Relaxed structures: Sr2MgGa3Sn4

In Sr2MgGa3Sn4, one Sn atom in 12 (site 1 of 3) was replaced by Zn, Sb or Bi. All runs used one cell of 30 atoms, in which the atoms and the lattice relaxed.

Sr2MgGa3Sn4 (C222), relaxed in r2SCAN (doubtful: the k-mesh, or the interpolation on it, may be too coarse):
{"group": "C222", "cell": {"a": 6.928, "b": 7.126, "c": 10.869}, "sites": [["Ga", "2b", 0, 0.5, 0], ["Ga", "4k", 0.25, 0.25, 0.3779], ["Mg", "2a", 0, 0, 0], ["Sn", "2c", 0, 0.5, 0.5], ["Sn", "2d", 0, 0, 0.5], ["Sn", "4k", 0.25, 0.25, 0.1319], ["Sr", "4k", 0.25, 0.25, 0.748]]}

Sr2MgGa3Sn4 (C222), relaxed in PBEsol (doubtful: the k-mesh, or the interpolation on it, may be too coarse):
{"group": "C222", "cell": {"a": 6.89, "b": 7.012, "c": 10.883}, "sites": [["Ga", "2b", 0, 0.5, 0], ["Ga", "4k", 0.25, 0.25, 0.3764], ["Mg", "2a", 0, 0, 0], ["Sn", "2c", 0, 0.5, 0.5], ["Sn", "2d", 0, 0, 0.5], ["Sn", "4k", 0.25, 0.25, 0.1322], ["Sr", "4k", 0.25, 0.25, 0.7485]]}

Zn substituting for Sn (site 1 of 3) in Sr2MgGa3Sn4 (C222), 1 in 12, relaxed in r2SCAN:
{"group": "C222", "cell": {"a": 6.893, "b": 20.758, "c": 11.017}, "sites": [["Ga", "2a", 0, 0, 0], ["Ga", "4g", 0, 0.3318, 0], ["Ga", "4k", 0.25, 0.25, 0.6163], ["Ga", "8l", 0.2258, 0.0749, 0.3775], ["Mg", "2b", 0, 0.5, 0], ["Mg", "4g", 0, 0.1679, 0], ["Sn", "2c", 0, 0.5, 0.5], ["Sn", "4h", 0, 0.1645, 0.5], ["Sn", "4h", 0, 0.3412, 0.5], ["Sn", "4k", 0.25, 0.25, 0.8609], ["Sn", "8l", 0.2484, 0.4157, 0.1351], ["Sr", "4k", 0.25, 0.25, 0.261], ["Sr", "8l", 0.2458, 0.0808, 0.7451], ["Zn", "2d", 0, 0, 0.5]]}

Zn substituting for Sn (site 1 of 3) in Sr2MgGa3Sn4 (C222), 1 in 12, relaxed in PBEsol:
{"group": "C222", "cell": {"a": 6.8, "b": 20.597, "c": 11.024}, "sites": [["Ga", "2a", 0, 0, 0], ["Ga", "4g", 0, 0.3318, 0], ["Ga", "4k", 0.25, 0.25, 0.6182], ["Ga", "8l", 0.2243, 0.0748, 0.3767], ["Mg", "2b", 0, 0.5, 0], ["Mg", "4g", 0, 0.1677, 0], ["Sn", "2c", 0, 0.5, 0.5], ["Sn", "4h", 0, 0.165, 0.5], ["Sn", "4h", 0, 0.3411, 0.5], ["Sn", "4k", 0.25, 0.25, 0.8607], ["Sn", "8l", 0.2481, 0.4157, 0.136], ["Sr", "4k", 0.25, 0.25, 0.2596], ["Sr", "8l", 0.2471, 0.081, 0.7458], ["Zn", "2d", 0, 0, 0.5]]}

Sb substituting for Sn (site 1 of 3) in Sr2MgGa3Sn4 (C222), 1 in 12, relaxed in r2SCAN:
{"group": "C222", "cell": {"a": 6.995, "b": 21.567, "c": 10.704}, "sites": [["Ga", "2b", 0, 0.5, 0], ["Ga", "4g", 0, 0.1643, 0], ["Ga", "4k", 0.25, 0.25, 0.3752], ["Ga", "8l", 0.243, 0.0857, 0.6156], ["Mg", "2a", 0, 0, 0], ["Mg", "4g", 0, 0.3353, 0], ["Sb", "2c", 0, 0.5, 0.5], ["Sn", "2d", 0, 0, 0.5], ["Sn", "4h", 0, 0.1712, 0.5], ["Sn", "4h", 0, 0.3318, 0.5], ["Sn", "4k", 0.25, 0.25, 0.1267], ["Sn", "8l", 0.2486, 0.4178, 0.8658], ["Sr", "4k", 0.25, 0.25, 0.752], ["Sr", "8l", 0.2497, 0.0839, 0.2566]]}

Sb substituting for Sn (site 1 of 3) in Sr2MgGa3Sn4 (C222), 1 in 12, relaxed in PBEsol:
{"group": "C222", "cell": {"a": 6.927, "b": 21.36, "c": 10.687}, "sites": [["Ga", "2b", 0, 0.5, 0], ["Ga", "4g", 0, 0.164, 0], ["Ga", "4k", 0.25, 0.25, 0.3733], ["Ga", "8l", 0.2435, 0.0857, 0.6168], ["Mg", "2a", 0, 0, 0], ["Mg", "4g", 0, 0.3356, 0], ["Sb", "2c", 0, 0.5, 0.5], ["Sn", "2d", 0, 0, 0.5], ["Sn", "4h", 0, 0.171, 0.5], ["Sn", "4h", 0, 0.3318, 0.5], ["Sn", "4k", 0.25, 0.25, 0.1258], ["Sn", "8l", 0.2487, 0.4179, 0.8655], ["Sr", "4k", 0.25, 0.25, 0.7526], ["Sr", "8l", 0.2495, 0.084, 0.2559]]}

Bi substituting for Sn (site 1 of 3) in Sr2MgGa3Sn4 (C222), 1 in 12, relaxed in r2SCAN:
{"group": "C222", "cell": {"a": 7.006, "b": 21.606, "c": 10.746}, "sites": [["Bi", "2c", 0, 0.5, 0.5], ["Ga", "2b", 0, 0.5, 0], ["Ga", "4g", 0, 0.1657, 0], ["Ga", "4k", 0.25, 0.25, 0.3767], ["Ga", "8l", 0.2316, 0.0876, 0.6197], ["Mg", "2a", 0, 0, 0], ["Mg", "4g", 0, 0.334, 0], ["Sn", "2d", 0, 0, 0.5], ["Sn", "4h", 0, 0.1729, 0.5], ["Sn", "4h", 0, 0.3352, 0.5], ["Sn", "4k", 0.25, 0.25, 0.1287], ["Sn", "8l", 0.2499, 0.4169, 0.8682], ["Sr", "4k", 0.25, 0.25, 0.7508], ["Sr", "8l", 0.2487, 0.0856, 0.2528]]}

Bi substituting for Sn (site 1 of 3) in Sr2MgGa3Sn4 (C222), 1 in 12, relaxed in PBEsol:
{"group": "C222", "cell": {"a": 6.935, "b": 21.384, "c": 10.742}, "sites": [["Bi", "2d", 0, 0, 0.5], ["Ga", "2a", 0, 0, 0], ["Ga", "4g", 0, 0.3347, 0], ["Ga", "4k", 0.25, 0.25, 0.6254], ["Ga", "8l", 0.233, 0.4126, 0.379], ["Mg", "2b", 0, 0.5, 0], ["Mg", "4g", 0, 0.1658, 0], ["Sn", "2c", 0, 0.5, 0.5], ["Sn", "4h", 0, 0.1655, 0.5], ["Sn", "4h", 0, 0.3275, 0.5], ["Sn", "4k", 0.25, 0.25, 0.872], ["Sn", "8l", 0.2492, 0.0829, 0.132], ["Sr", "4k", 0.25, 0.25, 0.2488], ["Sr", "8l", 0.2482, 0.4143, 0.7478]]}
